Relaxed structures: Ta6CoC3S6

In Ta6CoC3S6, every Co atom was replaced by Fe or Cu. Each began in the structure of Ta6CoC3S6, and the atoms and the lattice relaxed within its symmetry.

Ta6CoC3S6 (C2/m), spin-polarized, relaxed in PBEsol (VASP):
{"group": "C2/m", "cell": {"a": 5.653, "b": 9.795, "c": 8.455, "beta": 102.86}, "sites": [["C", "2d", 0, 0.5, 0.5], ["C", "4h", 0, 0.1688, 0.5], ["Co", "2a", 0, 0, 0], ["S", "4i", 0.219, 0.5, 0.1591], ["S", "8j", 0.221, 0.1671, 0.161], ["Ta", "4i", 0.12, 0, 0.3622], ["Ta", "8j", 0.1201, 0.3335, 0.3589]]}
